Crystal record: Ti2MnIr2PdAl2 (P-4m2)

The starting structure is a calculated one from the Open Quantum Materials Database.

How was it computed?
Structure relaxed by r2SCAN in the program VASP. Also run on that structure: the hybrid HSE06 (VASP). Relaxed separately: the machine-learned potential MACE-MPA-0.

Computing times, on virtual CPUs of a shared Intel Xeon server
Method | k-points | One run
r2SCAN (VASP) | 8×8×6 | not given
r2SCAN (GPAW) | 8×8×6 | 3 min on 8 CPUs
TM (VASP) | 8×8×6 | not given
r2SCAN+rVV10 (VASP) | 8×8×6 | not given
HSE06 (VASP) | 8×8×6 | not given
MACE-MPA-0 | n/a | under 1 s on 1 CPU
PBEsol+DMFT (w2dynamics) | 10×10×6 | not given
One run is the wall time to compute the 8-atom cell from scratch, at fixed geometry with those k-points, plus any analysis of its bands, orbitals and charges, which differs between methods. HSE06 (VASP) takes its exact exchange from every second k-point along each axis. DMFT's k-points and times are for primitive cells, which can have fewer atoms, and one run covers its bands and all the iterations of its loop.

The properties listed below are for a state with no moment on Mn. The formation energy's elemental references include antiferromagnetic fcc Mn. HSE06 tends to make a metal's bands too wide and its moments too large, so a GGA is often nearer to measurement. The density of states is a broadened average over interpolated bands, and can be 20% or more from the value at the Fermi level itself.

Where are the atoms?
The crystal is tetragonal (P-4m2). Its primitive cell in extended XYZ format, in Å:
8
Lattice="-4.2478 0 0 0 -4.2478 0 0 0 6.165" pbc="T T T"
Al 0 -2.124 4.658
Al -2.124 0 1.507
Ti 0 -2.124 1.449
Ti -2.124 0 4.716
Mn 0 0 0
Pd -2.124 -2.124 3.083
Ir -2.124 -2.124 0
Ir 0 0 3.083

What does the calculation predict?
Formation energy (eV/atom): r2SCAN gives −0.887, MACE-MPA-0 gives −0.802
Volume per atom (Å³): r2SCAN gives 13.91, MACE-MPA-0 gives 14.32
Bulk modulus (GPa): MACE-MPA-0 gives 175
Density of states at E_F (states/eV per atom): r2SCAN gives 0.29, HSE06 gives 0.20

It has no band gap in r2SCAN, and the states at the Fermi level are mainly Ir d, Pd d and Ti d. It has none in HSE06 either. Dynamical mean-field theory (PBEsol+DMFT in w2dynamics; U = 6 eV and J = 0.76 eV on Mn d; U = 5.1 eV and J = 0.7 eV on Pd d; U = 3.7 eV and J = 0.57 eV on Ti d) describes the paramagnet at 600 K. Such results depend on U and J. The paramagnet is a Fermi liquid. It has a mass enhancement of 1.1 and no large unscreened d moment.

What is known of its stability?
At 0 K, MACE-MPA-0 finds no imaginary vibration in a supercell of 64 atoms.